Relaxed structures: BP

One point defect at a time was put into BP: B vacancy (site 2 of 2); P vacancy (site 1 of 2); O interstitial. The perfect cell has 36 atoms. Its lattice was held, and the atoms relaxed.

A neutral B vacancy (site 2 of 2) in BP (P-6m2), 36-atom cell, relaxed in rev-vdW-DF2 (VASP):
{"group": "R3m", "cell": {"a": 9.63, "c": 21.467}, "sites": [["B", "3a", 0, 0, 0.3883], ["B", "3a", 0, 0, 0.7227], ["B", "9b", 0.1111, 0.2221, 0.2212], ["B", "9b", 0.1111, 0.5555, 0.5564], ["B", "9b", 0.1111, 0.2222, 0.5561], ["B", "18c", 0.0038, 0.3355, 0.7219], ["P", "3a", 0, 0, 0.2186], ["P", "3a", 0, 0, 0.556], ["P", "3a", 0, 0, 0.8923], ["P", "9b", 0.2111, 0.1056, 0.0559], ["P", "9b", 0.2215, 0.1108, 0.7225], ["P", "9b", 0.2221, 0.4441, 0.0549], ["P", "18c", 0.0001, 0.3333, 0.8891]]}

A neutral P vacancy (site 1 of 2) in BP (P-6m2), 36-atom cell, spin-polarized, relaxed in rev-vdW-DF2 (VASP):
{"group": "R3m", "cell": {"a": 9.63, "c": 21.467}, "sites": [["B", "3a", 0, 0, 0.0542], ["B", "3a", 0, 0, 0.3892], ["B", "3a", 0, 0, 0.7231], ["B", "9b", 0.1079, 0.2159, 0.889], ["B", "9b", 0.1108, 0.5554, 0.8888], ["B", "9b", 0.1109, 0.2218, 0.5558], ["B", "18c", 0, 0.3334, 0.3888], ["P", "3a", 0, 0, 0.2219], ["P", "3a", 0, 0, 0.5559], ["P", "9b", 0.2221, 0.1111, 0.7229], ["P", "9b", 0.2221, 0.1111, 0.0545], ["P", "9b", 0.2222, 0.4443, 0.0559], ["P", "18c", 0.004, 0.3373, 0.5556]]}

A neutral O interstitial in BP (P-6m2), 36-atom cell, relaxed in rev-vdW-DF2 (VASP):
37
Lattice="0 5.5596 7.1557 -4.8148 2.7798 -7.1557 -4.8148 -2.7798 7.1557" pbc="T T T"
B -6.438 1.864 -3.613
B -4.837 4.644 -3.589
B -3.225 1.865 -3.535
P -4.875 4.632 -0.214
B -6.45 0.011 -0.025
B -3.231 0.012 0.01
P -6.439 1.864 -0.046
P -3.223 1.869 0.023
B -4.839 2.8 -0.025
B -3.301 5.612 0.165
O -2.45 5.121 1.217
P -8.046 0.937 3.54
P -4.839 0.941 3.536
P -1.628 0.938 3.525
P -6.44 3.72 3.54
B -4.837 -0.916 3.59
B -6.444 1.867 3.577
B -3.231 1.867 3.59
B -8.045 4.647 3.567
B -4.832 4.64 3.62
P -4.831 6.495 3.57
P -3.233 3.712 3.724
B -1.624 4.644 3.696
P -8.054 4.686 6.941
P -4.828 -0.922 6.991
B -3.223 0.008 7.034
P -6.396 1.839 7.043
P -3.22 1.863 6.991
B -1.634 2.794 7.022
B -6.426 -0.03 7.06
B -4.792 2.8 7.06
P -1.632 4.649 7.096
P -4.835 4.637 7.179
P -4.841 0.942 10.672
P -3.231 3.721 10.681
P -6.436 3.724 10.879
B -4.842 2.798 14.177
